Computed properties of W4BiCl (P4mm)

W4BiCl was modelled from Sb4PI (P4mm; itself made from Ta2Se by substitution) by replacing Sb by W, then replacing I by Cl, then replacing P by Bi.

rev-vdW-DF2: plane-wave DFT (VASP), gave the structure

Computing times, on virtual CPUs of a shared server
Method | k-points | One run
rev-vdW-DF2 (VASP) | 12×12×4 | 4.5 min on 1 CPU
revTPSS (VASP) | 12×12×4 | 3.8 min on 2 CPUs
One run is the wall time to compute the 6-atom cell from scratch, at fixed geometry with those k-points, plus any analysis of its bands, orbitals and charges, which differs between methods.

A machine-learned potential finds that this structure, once disturbed, distorts and gains at least 108 meV per atom. The density of states is a broadened average over interpolated bands, and can be 20% or more from the value at the Fermi level itself.

The crystal is tetragonal (P4mm). Its primitive cell in POSCAR format:
W4BiCl
1.0
3.1902 0 0
0 3.1902 0
0 0 11.3944
Bi W Cl
1 4 1
Direct
0.5 0.5 0.3756
0.5 0.5 0.7982
0 0 0.1948
0 0 0.9259
0.5 0.5 0.0691
0 0 0.6364

In rev-vdW-DF2 it is unstable against its elements.

Formation energy (eV/atom): rev-vdW-DF2 gives 0.193
Volume per atom (Å³): rev-vdW-DF2 gives 19.33
Density of states at E_F (states/eV per atom): rev-vdW-DF2 gives 0.61

It has no band gap in rev-vdW-DF2, and the states at the Fermi level are mainly W d.